Relaxed structures: Cd3Be2S5

In Cd3Be2S5, one S atom in 15 (site 5 of 5) was replaced by Se or Br. All runs used one cell of 30 atoms, in which the atoms and the lattice relaxed.

Cd3Be2S5 (Cm), relaxed in PBE (VASP):
{"group": "Cm", "cell": {"a": 6.701, "b": 3.869, "c": 16.464, "beta": 97.8}, "sites": [["Be", "2a", 0.1988, 0, 0.5964], ["Be", "2a", 0.4028, 0, 0.2084], ["Cd", "2a", 0.0052, 0, 0.0162], ["Cd", "2a", 0.0973, 0.5, 0.792], ["Cd", "2a", 0.3016, 0.5, 0.4042], ["S", "2a", 0.0571, 0, 0.1711], ["S", "2a", 0.1483, 0.5, 0.9454], ["S", "2a", 0.2409, 0, 0.7226], ["S", "2a", 0.353, 0.5, 0.559], ["S", "2a", 0.445, 0, 0.3346]]}

Se substituting for S (site 5 of 5) in Cd3Be2S5 (Cm), 1 in 15, relaxed in PBE (VASP):
30
Lattice="-0.0002 -6.7228 -0.0002 -5.8218 3.3612 0.0004 1.9415 -1.1209 -16.3746" pbc="T T T"
S -3.879 -2.242 -15.482
Se 0.002 -2.242 -15.451
S -1.939 1.119 -15.482
Cd -3.881 -2.241 -12.977
Cd -1.94 1.12 -12.977
Cd 0 -2.241 -12.84
S 0 -6.692 -11.81
S -1.967 -3.378 -11.81
S -3.854 -0.016 -11.81
Be 0.001 -6.7 -9.752
Be -1.96 -3.374 -9.751
Be -3.861 -0.012 -9.751
S 0 -4.481 -9.143
S -1.94 -1.121 -9.144
S -3.882 2.24 -9.143
Cd -0.001 -4.481 -6.617
Cd -1.942 -1.12 -6.618
Cd -3.882 2.241 -6.617
S -3.881 -2.24 -5.491
S -0.002 -2.24 -5.491
S -1.941 1.12 -5.491
Be -1.94 -5.586 -3.433
Be -3.896 -2.25 -3.433
Be 0.015 -2.249 -3.433
S 0.01 -6.717 -2.827
S -1.94 -3.373 -2.827
S -3.891 0.005 -2.827
Cd -1.94 -3.422 -0.302
Cd -5.769 -3.332 -0.302
Cd -3.931 0.029 -0.303

Br substituting for S (site 5 of 5) in Cd3Be2S5 (Cm), 1 in 15, relaxed in PBE (VASP):
30
Lattice="-0.0005 -6.6842 0.0011 -5.7879 3.3416 -0.0021 1.9249 -1.1113 -16.7386" pbc="T T T"
S -3.862 -2.225 -15.838
S -1.934 1.115 -15.838
Br -0.002 -2.227 -15.598
Cd -3.861 -2.228 -13.286
Cd -1.931 1.115 -13.286
Cd -0.001 -2.227 -12.804
S -0.002 -6.586 -11.993
S -2.016 -3.39 -11.994
S -3.776 -0.048 -11.995
Be -0.003 -6.629 -9.926
Be -1.979 -3.368 -9.928
Be -3.815 -0.026 -9.928
S -0.004 -4.448 -9.314
S -1.927 -1.116 -9.316
S -3.868 2.226 -9.316
Cd -0.003 -4.453 -6.786
Cd -1.931 -1.114 -6.788
Cd -3.863 2.228 -6.788
S -3.861 -2.227 -5.641
S -0.003 -2.226 -5.636
S -1.932 1.115 -5.641
Be -3.863 -2.226 -3.582
Be -0.003 -2.226 -3.578
Be -1.933 1.116 -3.582
S -1.933 -3.335 -2.966
S -3.857 -0.001 -2.967
S -0.008 0 -2.966
Cd -1.929 -3.49 -0.422
Cd -5.661 -3.269 -0.423
Cd -3.978 0.068 -0.422
